Relaxed structures: CaFeCoC2

Films of CaFeCoC2 with (100) faces were cut to different thicknesses. Each has the bulk's composition, and bare surfaces. The in-plane lattice was held at the bulk's, and all atoms relaxed.

The (100) surface of CaFeCoC2 (I-4m2), 5.1 Å film, relaxed in r2SCAN:
15
Lattice="3.3976 0 0 0 9.9598 0 0 0 16.3858" pbc="T T F"
C 1.699 7.847 6.348
Ca 1.699 5.068 6.354
C 1.699 1.914 6.477
Fe 0 2.544 6.563
Co 0 7.525 6.616
Ca 0 0.055 8.193
Co 1.699 2.674 8.193
C 0 3.419 8.193
C 0 6.582 8.193
Fe 1.699 7.192 8.193
Fe 0 2.544 9.823
Co 0 7.525 9.769
C 1.699 1.914 9.909
Ca 1.699 5.068 10.032
C 1.699 7.847 10.037

The (100) surface of CaFeCoC2 (I-4m2), 5.1 Å film, relaxed in PBEsol:
15
Lattice="3.3858 0 0 0 9.8276 0 0 0 16.3858" pbc="T T F"
Ca 1.693 4.993 6.359
C 1.693 7.757 6.353
C 1.693 1.89 6.468
Fe 0 2.507 6.57
Co 0 7.422 6.615
Ca 0 0.045 8.193
Co 1.693 2.64 8.193
C 0 3.388 8.193
C 0 6.478 8.193
Fe 1.693 7.104 8.193
Fe 0 2.507 9.816
Co 0 7.422 9.771
C 1.693 1.89 9.918
Ca 1.693 4.993 10.027
C 1.693 7.757 10.033

The (100) surface of CaFeCoC2 (I-4m2), 6.8 Å film, relaxed in r2SCAN:
20
Lattice="3.3976 0 0 0 9.9598 0 0 0 18.0787" pbc="T T F"
C 1.699 1.909 6.362
Fe 0 2.524 6.478
Co 0 7.469 6.632
C 1.699 8.174 6.643
Ca 1.699 4.997 6.762
Ca 0 0.021 7.795
Co 1.699 2.5 8.142
C 0 3.314 8.141
C 0 6.503 8.279
Fe 1.699 7.407 8.274
C 1.699 1.523 9.8
Fe 0 2.427 9.805
Co 0 7.48 9.937
C 1.699 8.294 9.938
Ca 1.699 5.001 10.284
Ca 0 0.017 11.317
Co 1.699 2.489 11.446
C 0 3.194 11.435
Fe 1.699 7.504 11.601
C 0 6.889 11.716

The (100) surface of CaFeCoC2 (I-4m2), 6.8 Å film, relaxed in PBEsol:
20
Lattice="3.3858 0 0 0 9.8276 0 0 0 18.0787" pbc="T T F"
C 1.693 1.853 6.424
Fe 0 2.481 6.527
Co 0 7.384 6.599
C 1.693 8.074 6.599
Ca 1.693 4.916 6.731
Ca 0 0.009 7.875
Co 1.693 2.473 8.188
C 0 3.305 8.183
C 0 6.417 8.237
Fe 1.693 7.312 8.238
C 1.693 1.503 9.842
Fe 0 2.398 9.841
Co 0 7.387 9.891
C 1.693 8.219 9.896
Ca 1.693 4.923 10.204
Ca 0 0.003 11.347
Co 1.693 2.47 11.48
C 0 3.16 11.48
Fe 1.693 7.395 11.551
C 0 6.767 11.654

The (100) surface of CaFeCoC2 (I-4m2), 8.5 Å film, relaxed in r2SCAN:
25
Lattice="3.3976 0 0 0 9.9598 0 0 0 19.7716" pbc="T T F"
C 1.699 1.843 6.465
Fe 0 2.502 6.541
Ca 1.699 4.998 6.597
Co 0 7.523 6.572
C 1.699 8.222 6.62
Ca 0 0.002 8.026
Co 1.699 2.521 8.2
C 0 3.359 8.189
C 0 6.51 8.19
Fe 1.699 7.392 8.214
C 1.699 1.641 9.886
Fe 0 2.483 9.886
Ca 1.699 4.956 9.886
Co 0 7.441 9.886
C 1.699 8.276 9.886
Co 1.699 2.521 11.572
C 0 3.359 11.583
C 0 6.51 11.581
Fe 1.699 7.392 11.557
Ca 0 0.002 11.746
Fe 0 2.502 13.231
Ca 1.699 4.998 13.175
Co 0 7.523 13.199
C 1.699 8.222 13.152
C 1.699 1.843 13.307

The (100) surface of CaFeCoC2 (I-4m2), 8.5 Å film, relaxed in PBEsol:
25
Lattice="3.3858 0 0 0 9.8276 0 0 0 19.7716" pbc="T T F"
C 1.693 1.802 6.477
Fe 0 2.461 6.551
Ca 1.693 4.924 6.611
Co 0 7.43 6.58
C 1.693 8.11 6.603
Ca 0 0.002 8.058
Co 1.693 2.484 8.207
C 0 3.333 8.193
C 0 6.422 8.192
Fe 1.693 7.302 8.218
C 1.693 1.601 9.886
Fe 0 2.451 9.886
Ca 1.693 4.892 9.886
Co 0 7.345 9.886
C 1.693 8.187 9.886
Co 1.693 2.484 11.565
C 0 3.333 11.579
C 0 6.422 11.579
Fe 1.693 7.302 11.554
Ca 0 0.002 11.713
Fe 0 2.461 13.221
Ca 1.693 4.924 13.161
Co 0 7.43 13.192
C 1.693 8.11 13.168
C 1.693 1.802 13.294

The (100) surface of CaFeCoC2 (I-4m2), 10.2 Å film, relaxed in r2SCAN:
30
Lattice="3.3976 0 0 0 9.9598 0 0 0 21.4644" pbc="T T F"
C 1.699 1.9 6.411
Fe 0 2.539 6.508
Co 0 7.503 6.605
C 1.699 8.211 6.643
Ca 1.699 5.009 6.656
Ca 0 0.031 7.884
Co 1.699 2.533 8.168
C 0 3.365 8.174
C 0 6.514 8.231
Fe 1.699 7.4 8.252
C 1.699 1.603 9.827
Fe 0 2.459 9.848
Co 0 7.426 9.92
C 1.699 8.278 9.924
Ca 1.699 4.947 10.042
Ca 0 9.927 11.423
Co 1.699 2.446 11.545
C 0 3.298 11.54
C 0 6.583 11.638
Fe 1.699 7.439 11.617
C 1.699 1.535 13.234
Fe 0 2.421 13.212
Co 0 7.513 13.296
C 1.699 8.344 13.291
Ca 1.699 5.011 13.581
Ca 0 0.029 14.808
C 0 3.232 14.822
Co 1.699 2.523 14.86
Fe 1.699 7.519 14.956
C 0 6.88 15.053

The (100) surface of CaFeCoC2 (I-4m2), 10.2 Å film, relaxed in PBEsol:
30
Lattice="3.3858 0 0 0 9.8276 0 0 0 21.4644" pbc="T T F"
C 1.693 1.85 6.446
Fe 0 2.488 6.538
Co 0 7.414 6.597
C 1.693 8.104 6.616
Ca 1.693 4.931 6.652
Ca 0 0.018 7.961
Co 1.693 2.495 8.196
C 0 3.336 8.193
C 0 6.424 8.215
Fe 1.693 7.305 8.239
C 1.693 1.575 9.852
Fe 0 2.439 9.871
Co 0 7.335 9.903
C 1.693 8.194 9.903
Ca 1.693 4.887 10.018
Ca 0 9.801 11.446
Co 1.693 2.421 11.561
C 0 3.28 11.562
C 0 6.489 11.612
Fe 1.693 7.353 11.594
C 1.693 1.51 13.249
Fe 0 2.391 13.226
Co 0 7.409 13.269
C 1.693 8.25 13.272
Ca 1.693 4.932 13.504
Ca 0 0.017 14.812
C 0 3.19 14.848
Co 1.693 2.5 14.867
Fe 1.693 7.402 14.927
C 0 6.764 15.019
